Relaxed structures: CsCdSb

In CsCdSb, every Cs atom was replaced by Na or K. Each began in the structure of CsCdSb, and the atoms and the lattice relaxed within its symmetry.

CsCdSb (P63/mmc), relaxed in PBEsol (VASP):
{"group": "P6_3/mmc", "cell": {"a": 4.824, "c": 11.683}, "sites": [["Cd", "2c", "1/3", "2/3", 0.25], ["Cs", "2a", 0, 0, 0], ["Sb", "2d", "1/3", "2/3", 0.75]]}

CsCdSb (P63/mmc), relaxed in r2SCAN (VASP):
{"group": "P6_3/mmc", "cell": {"a": 4.872, "c": 11.928}, "sites": [["Cd", "2c", "1/3", "2/3", 0.25], ["Cs", "2a", 0, 0, 0], ["Sb", "2d", "1/3", "2/3", 0.75]]}

CsCdSb (P63/mmc), relaxed in rSCAN (VASP):
{"group": "P6_3/mmc", "cell": {"a": 4.877, "c": 11.98}, "sites": [["Cd", "2c", "1/3", "2/3", 0.25], ["Cs", "2a", 0, 0, 0], ["Sb", "2d", "1/3", "2/3", 0.75]]}

CsCdSb (P63/mmc), relaxed in TM (VASP):
{"group": "P6_3/mmc", "cell": {"a": 4.842, "c": 11.559}, "sites": [["Cd", "2c", "1/3", "2/3", 0.25], ["Cs", "2a", 0, 0, 0], ["Sb", "2d", "1/3", "2/3", 0.75]]}

NaCdSb (P63/mmc), unstable to distortion according to a learned potential, relaxed in HSE06 (VASP) (doubtful: two programs disagree under PBEsol):
{"group": "P6_3/mmc", "cell": {"a": 4.797, "c": 8.632}, "sites": [["Cd", "2c", "1/3", "2/3", 0.25], ["Na", "2a", 0, 0, 0], ["Sb", "2d", "1/3", "2/3", 0.75]]}

NaCdSb (P63/mmc), unstable to distortion according to a learned potential, relaxed in PBEsol (VASP) (doubtful: two programs disagree under PBEsol):
{"group": "P6_3/mmc", "cell": {"a": 4.781, "c": 8.257}, "sites": [["Cd", "2c", "1/3", "2/3", 0.25], ["Na", "2a", 0, 0, 0], ["Sb", "2d", "1/3", "2/3", 0.75]]}

NaCdSb (P63/mmc), unstable to distortion according to a learned potential, relaxed in rSCAN (VASP):
{"group": "P6_3/mmc", "cell": {"a": 4.793, "c": 8.676}, "sites": [["Cd", "2c", "1/3", "2/3", 0.25], ["Na", "2a", 0, 0, 0], ["Sb", "2d", "1/3", "2/3", 0.75]]}

KCdSb (P63/mmc), relaxed in HSE06 (VASP):
{"group": "P6_3/mmc", "cell": {"a": 4.831, "c": 10.434}, "sites": [["Cd", "2c", "1/3", "2/3", 0.25], ["K", "2a", 0, 0, 0], ["Sb", "2d", "1/3", "2/3", 0.75]]}

KCdSb (P63/mmc), relaxed in PBEsol (VASP):
{"group": "P6_3/mmc", "cell": {"a": 4.79, "c": 10.159}, "sites": [["Cd", "2c", "1/3", "2/3", 0.25], ["K", "2a", 0, 0, 0], ["Sb", "2d", "1/3", "2/3", 0.75]]}

KCdSb (P63/mmc), relaxed in rSCAN (VASP):
{"group": "P6_3/mmc", "cell": {"a": 4.833, "c": 10.344}, "sites": [["Cd", "2c", "1/3", "2/3", 0.25], ["K", "2a", 0, 0, 0], ["Sb", "2d", "1/3", "2/3", 0.75]]}

KCdSb (P63/mmc), relaxed in TM (VASP):
{"group": "P6_3/mmc", "cell": {"a": 4.814, "c": 9.745}, "sites": [["Cd", "2c", "1/3", "2/3", 0.25], ["K", "2a", 0, 0, 0], ["Sb", "2d", "1/3", "2/3", 0.75]]}
